Relaxed structures: In2Ga2AlSb5

In In2Ga2AlSb5, one Ga atom in 6 (site 2 of 2) was replaced by Si, Cd or Pb. All runs used one cell of 30 atoms, in which the atoms and the lattice relaxed.

In2Ga2AlSb5 (C2), relaxed in r2SCAN (VASP):
{"group": "C2", "cell": {"a": 6.3, "b": 31.677, "c": 4.453, "beta": 134.95}, "sites": [["Al", "2a", 0, 0.6024, 0], ["Ga", "2a", 0, 0.1978, 0], ["Ga", "2a", 0, 0.3999, 0], ["In", "2a", 0, 0.001, 0], ["In", "2a", 0, 0.7988, 0], ["Sb", "2b", 0, 0.0551, 0.5], ["Sb", "2b", 0, 0.2448, 0.5], ["Sb", "2b", 0, 0.4471, 0.5], ["Sb", "2b", 0, 0.6503, 0.5], ["Sb", "2b", 0, 0.8528, 0.5]]}

In2Ga2AlSb5 (C2), relaxed in PBEsol (VASP):
{"group": "C2", "cell": {"a": 6.274, "b": 31.578, "c": 4.438, "beta": 134.94}, "sites": [["Al", "2a", 0, 0.6024, 0], ["Ga", "2a", 0, 0.1979, 0], ["Ga", "2a", 0, 0.3999, 0], ["In", "2a", 0, 0.0009, 0], ["In", "2a", 0, 0.7988, 0], ["Sb", "2b", 0, 0.0549, 0.5], ["Sb", "2b", 0, 0.2449, 0.5], ["Sb", "2b", 0, 0.447, 0.5], ["Sb", "2b", 0, 0.6504, 0.5], ["Sb", "2b", 0, 0.8528, 0.5]]}

Si substituting for Ga (site 2 of 2) in In2Ga2AlSb5 (C2), 1 in 6, relaxed in r2SCAN (VASP):
30
Lattice="4.4998 4.4426 0 9.0093 -4.4522 0 -2.2499 -2.2213 -15.7865" pbc="T T T"
Sb 6.758 -4.451 -14.121
Sb 2.257 0.003 -14.071
Sb 6.749 -0.009 -14.071
Ga 8.991 -4.458 -12.652
Ga 4.525 -4.444 -12.652
Si 4.503 -0.003 -12.646
Sb -0.008 -2.252 -11.146
Sb 4.514 -2.197 -11.146
Sb 9.008 -2.229 -11.145
In 2.253 -2.225 -9.448
In 6.776 -2.203 -9.441
In 2.23 2.197 -9.441
Sb 6.758 -4.451 -7.749
Sb 2.242 -0.011 -7.718
Sb 6.764 0.005 -7.718
Ga 8.997 -4.45 -6.252
Ga 9.019 -0.008 -6.252
Ga 4.503 -0.003 -6.249
Sb 4.509 -2.229 -4.732
Sb 9.008 -2.229 -4.733
Sb 4.497 2.222 -4.732
Al 6.759 -2.229 -3.236
Al 11.257 -2.23 -3.236
Al 6.753 2.218 -3.242
Sb 2.258 -0.002 -1.729
Sb 6.748 -0.004 -1.729
Sb 11.258 -0.008 -1.725
In 0.008 -0.001 -0.042
In 4.503 -0.003 -0.023
In 8.998 -0.006 -0.042

Si substituting for Ga (site 2 of 2) in In2Ga2AlSb5 (C2), 1 in 6, relaxed in PBEsol (VASP):
30
Lattice="4.4818 4.4247 0 8.9758 -4.4368 0 -2.2409 -2.2123 -15.7194" pbc="T T T"
Sb 6.733 -4.435 -14.063
Sb 2.248 0.004 -14.008
Sb 6.724 -0.012 -14.008
Ga 4.512 -4.426 -12.594
Ga 8.953 -4.443 -12.594
Si 4.486 -0.004 -12.589
Sb -0.009 -2.241 -11.095
Sb 4.499 -2.192 -11.095
Sb 8.974 -2.222 -11.098
In 2.245 -2.216 -9.411
In 6.752 -2.193 -9.401
In 2.22 2.185 -9.401
Sb 6.733 -4.435 -7.724
Sb 2.232 -0.014 -7.686
Sb 6.74 0.006 -7.686
Ga 8.96 -4.436 -6.23
Ga 4.486 -0.004 -6.228
Ga 8.988 -0.009 -6.23
Sb 4.493 -2.22 -4.717
Sb 8.974 -2.222 -4.718
Sb 4.479 2.212 -4.717
Al 6.734 -2.22 -3.222
Al 11.214 -2.224 -3.222
Al 6.727 2.208 -3.229
Sb 2.251 -0.003 -1.715
Sb 6.72 -0.005 -1.715
Sb 11.215 -0.01 -1.715
In 0.008 -0.003 -0.042
In 4.486 -0.004 -0.017
In 8.964 -0.005 -0.042

Cd substituting for Ga (site 2 of 2) in In2Ga2AlSb5 (C2), 1 in 6, relaxed in r2SCAN (VASP):
30
Lattice="4.4727 4.4776 0 8.9296 -4.4619 0 -2.2363 -2.2388 -15.8949" pbc="T T T"
Sb 2.139 -0.002 -14.257
Sb 6.796 0.012 -14.257
Sb 6.696 -4.464 -14.21
Ga 4.483 -4.489 -12.715
Ga 8.909 -4.439 -12.715
Cd 4.467 0.005 -12.713
Sb 4.46 -2.328 -11.171
Sb 8.932 -2.226 -11.219
Sb 0.002 -2.139 -11.171
In 6.697 -2.256 -9.493
In 2.231 -2.234 -9.48
In 11.167 -2.196 -9.493
Sb 2.245 0.016 -7.779
Sb 6.69 -0.006 -7.779
Sb 6.696 -4.464 -7.746
Ga 0.011 -0.005 -6.278
Ga 4.467 0.005 -6.283
Ga 8.924 0.016 -6.278
Sb 4.458 -2.223 -4.777
Sb 8.932 -2.226 -4.778
Sb 4.477 2.234 -4.777
Al 6.695 -2.216 -3.263
Al 2.24 2.227 -3.263
Al 6.704 2.244 -3.257
Sb 2.218 -0.007 -1.756
Sb 6.717 0.018 -1.756
Sb 11.169 0.013 -1.793
In 4.467 0.005 -0.051
In 8.964 0.013 -0.037
In 13.373 0.013 -0.037

Cd substituting for Ga (site 2 of 2) in In2Ga2AlSb5 (C2), 1 in 6, relaxed in PBEsol (VASP):
30
Lattice="4.4519 4.4578 0 8.8858 -4.4398 0 -2.226 -2.2289 -15.821" pbc="T T T"
Sb 2.139 -0.002 -14.183
Sb 6.753 0.014 -14.183
Sb 6.663 -4.443 -14.142
Ga 4.459 -4.466 -12.654
Ga 8.867 -4.419 -12.654
Cd 4.446 0.006 -12.651
Sb 8.889 -2.214 -11.166
Sb 4.437 -2.307 -11.124
Sb 0.003 -2.139 -11.124
In 6.663 -2.245 -9.452
In 11.114 -2.183 -9.452
In 2.22 -2.223 -9.436
Sb 6.663 -4.443 -7.716
Sb 2.234 0.018 -7.749
Sb 6.658 -0.005 -7.749
Ga 0.012 -0.004 -6.255
Ga 4.446 0.006 -6.26
Ga 8.88 0.016 -6.255
Sb 4.436 -2.213 -4.761
Sb 8.889 -2.214 -4.762
Sb 4.456 2.225 -4.761
Al 6.662 -2.204 -3.247
Al 2.23 2.216 -3.247
Al 6.672 2.235 -3.24
Sb 11.115 0.015 -1.776
Sb 2.207 -0.007 -1.738
Sb 6.685 0.019 -1.738
In 4.446 0.006 -0.046
In 8.921 0.015 -0.031
In 13.308 0.015 -0.031

Pb substituting for Ga (site 2 of 2) in In2Ga2AlSb5 (C2), 1 in 6, relaxed in r2SCAN (VASP):
30
Lattice="4.506 4.4983 0 9.0135 -4.4998 0 -2.253 -2.2492 -15.9356" pbc="T T T"
Sb 2.043 -0.001 -14.378
Sb 6.97 0 -14.378
Sb 6.76 -4.5 -14.268
Ga 4.566 -4.552 -12.75
Ga 8.955 -4.447 -12.75
Pb 4.506 0 -12.737
Sb 9.013 -2.25 -11.237
Sb 4.51 -2.472 -11.1
Sb -0.003 -2.028 -11.1
In 6.797 -2.277 -9.472
In 11.229 -2.224 -9.472
In 2.253 -2.25 -9.431
Sb 2.266 0.019 -7.77
Sb 6.747 -0.02 -7.77
Sb 6.76 -4.5 -7.745
Ga 0.007 -0.009 -6.281
Ga 4.506 0 -6.288
Ga 9.006 0.008 -6.281
Sb 9.013 -2.25 -4.787
Sb 4.496 -2.237 -4.786
Sb 4.517 2.236 -4.786
Al 6.753 -2.236 -3.29
Al 2.26 2.235 -3.29
Al 6.759 2.249 -3.285
Sb 2.229 -0.015 -1.786
Sb 6.784 0.014 -1.786
Sb 11.266 -0.001 -1.829
In 8.978 -4.472 -0.087
In 4.506 0 -0.125
In 9.049 -0.028 -0.087

Pb substituting for Ga (site 2 of 2) in In2Ga2AlSb5 (C2), 1 in 6, relaxed in PBEsol (VASP):
30
Lattice="4.4893 4.4777 0 8.9821 -4.4811 0 -2.2447 -2.2389 -15.864" pbc="T T T"
Sb 2.047 -0.001 -14.309
Sb 6.934 -0.001 -14.309
Sb 6.737 -4.481 -14.206
Ga 4.548 -4.529 -12.698
Ga 8.926 -4.433 -12.698
Pb 4.49 -0.001 -12.673
Sb 8.981 -2.242 -11.19
Sb 4.495 -2.458 -11.047
Sb -0.003 -2.022 -11.047
In 6.778 -2.265 -9.432
In 2.246 -2.24 -9.388
In 11.184 -2.219 -9.432
Sb 6.737 -4.481 -7.717
Sb 2.256 0.019 -7.735
Sb 6.725 -0.021 -7.735
Ga 0.006 -0.009 -6.256
Ga 4.49 -0.001 -6.262
Ga 8.975 0.006 -6.256
Sb 4.479 -2.227 -4.767
Sb 8.981 -2.242 -4.768
Sb 4.502 2.225 -4.767
Al 6.729 -2.226 -3.275
Al 2.252 2.224 -3.275
Al 6.735 2.238 -3.269
Sb 2.221 -0.014 -1.771
Sb 6.76 0.012 -1.771
Sb 11.226 -0.003 -1.815
In 8.947 -4.453 -0.086
In 4.49 -0.001 -0.122
In 9.016 -0.031 -0.086
